Crystal record: Eu2Cu6Si5 (I4/mmm)

The starting structure is that of Eu2Cu6P5 (I4/mmm), with P replaced by Si.

Method
VASP relaxed the atoms and the lattice in PBE+U, with PBE PAW potentials (Si, Cu, Eu), a 520 eV cutoff, Gaussian smearing of 0.1 eV, U = 6 eV on Eu f and 5×5×5 k-points along the computed cell's own vectors. The spins are collinear and spin–orbit coupling is left out, so no moment has an orbital part. An atom's moment is the part within a sphere round it, so the atoms' moments needn't add up to the cell's. In a test, a search of spin orders like the one below ended with antiparallel spins for three in four known antiferromagnets, and with parallel ones for seven in eight ferromagnets.

Computing times, on virtual CPUs of a shared server
Method | k-points | Work | Runs | Total CPU time
PBE+U (VASP) | 5×5×5 | 1 cell of 26 atoms, relaxed | 8 | 71 h
A total includes any relaxation, mostly from another method's geometry, and further runs for band edges, spin states, other properties or references, whose cells and meshes can differ.

The PBE+U formation energy is against the pure elements, each relaxed by the same method, and has no fitted corrections. In a test on known compounds, such values lay typically 0.05 eV per atom from measured enthalpies, and over 0.18 in one case of ten. It doesn't show whether the crystal is stable against other compounds.

Results
Net spin moment of the 26-atom cell: PBE+U gives 0.00 μB
Formation energy: PBE+U gives −0.300 eV/atom
Volume: PBE+U gives 16.41 Å³ per atom

In PBE+U the state given has antiparallel spins that cancel, and no gap or one of under 0.1 eV. Its spins started with sizes of 7 μB on Eu. The cell was doubled to hold this order. The crystal was first relaxed from a start with parallel spins, and two other patterns of signs were then tried at that geometry. The lower lay 1 meV per atom of Eu below the first state, so it was relaxed in its turn and is the one given. The first had parallel spins, with a net moment of 27.86 μB for this cell. So small a difference leaves the true order open. The relaxation kept the symmetry of the atoms and their starting spins. Any distortions of under 0.02 Å were then averaged out.

Structure
The crystal is tetragonal (I4/mmm). Its 26-atom cell in POSCAR format:
Eu2Cu6Si5
1.0
4.1144 4.1144 0
-4.1144 4.1144 0
-2.0572 2.0572 12.599
Si Cu Eu
10 12 4
Direct
0.5 0 0
0.5 0.6033 0.7934
0.5 0.3967 0.2066
0.5 0.6986 0.6028
0.5 0.3014 0.3972
0 0.5 0
0 0.1033 0.7934
0 0.8967 0.2066
0 0.1986 0.6028
0 0.8014 0.3972
0.75 0.802 0.8961
0.25 0.802 0.8961
0.25 0.198 0.1039
0.75 0.198 0.1039
0.25 0 0.5
0.75 0 0.5
0.25 0.302 0.8961
0.75 0.302 0.8961
0.75 0.698 0.1039
0.25 0.698 0.1039
0.75 0.5 0.5
0.25 0.5 0.5
0.5 0.8488 0.3024
0.5 0.1512 0.6976
0 0.3488 0.3024
0 0.6512 0.6976

Spin moments in μB, in the same order of atoms:
PBE+U: 0.00 0.00 0.00 0.00 0.00 0.00 0.00 0.00 0.00 0.00 0.00 0.00 0.00 0.00 0.00 0.00 0.00 0.00 0.00 0.00 0.00 0.00 6.66 −6.66 −6.66 6.66